Relaxed structures: NbMo3S7Se

One point defect at a time was put into NbMo3S7Se: Mo vacancy (site 1 of 3); Nb-on-Mo antisite (site 2 of 3). The perfect cell has 36 atoms. Its lattice was held, and the atoms relaxed.

A neutral Mo vacancy (site 1 of 3) in NbMo3S7Se (P3m1), 36-atom cell, relaxed in PBE+D3(BJ) (VASP):
{"group": "P31m", "cell": {"a": 5.544, "c": 24.153}, "sites": [["Mo", "1a", 0, 0, 0.627], ["Mo", "2b", "1/3", "2/3", 0.113], ["Mo", "2b", "1/3", "2/3", 0.627], ["Mo", "3c", 0, 0.6664, 0.3787], ["Nb", "3c", 0, 0.6664, 0.8749], ["S", "1a", 0, 0, 0.3145], ["S", "1a", 0, 0, 0.4426], ["S", "1a", 0, 0, 0.8087], ["S", "1a", 0, 0, 0.9409], ["S", "2b", "1/3", "2/3", 0.3145], ["S", "2b", "1/3", "2/3", 0.4427], ["S", "2b", "1/3", "2/3", 0.8087], ["S", "2b", "1/3", "2/3", 0.9412], ["S", "3c", 0, 0.6666, 0.0555], ["S", "3c", 0, 0.6667, 0.691], ["S", "3c", 0, 0.6667, 0.5629], ["Se", "3c", 0, 0.6711, 0.1876]]}

A neutral Nb-on-Mo antisite (site 2 of 3) in NbMo3S7Se (P3m1), 36-atom cell, relaxed in PBE+D3(BJ) (VASP):
{"group": "P31m", "cell": {"a": 5.544, "c": 24.153}, "sites": [["Mo", "2b", "1/3", "2/3", 0.3775], ["Mo", "3c", 0, 0.3333, 0.1213], ["Mo", "3c", 0, 0.3333, 0.625], ["Nb", "1a", 0, 0, 0.3775], ["Nb", "1a", 0, 0, 0.8737], ["Nb", "2b", "1/3", "2/3", 0.8737], ["S", "1a", 0, 0, 0.0581], ["S", "1a", 0, 0, 0.5609], ["S", "1a", 0, 0, 0.6889], ["S", "2b", "1/3", "2/3", 0.0581], ["S", "2b", "1/3", "2/3", 0.5609], ["S", "2b", "1/3", "2/3", 0.6889], ["S", "3c", 0, "1/3", 0.94], ["S", "3c", 0, 0.3333, 0.8074], ["S", "3c", 0, 0.3396, 0.313], ["S", "3c", 0, 0.3397, 0.442], ["Se", "1a", 0, 0, 0.1925], ["Se", "2b", "1/3", "2/3", 0.1924]]}
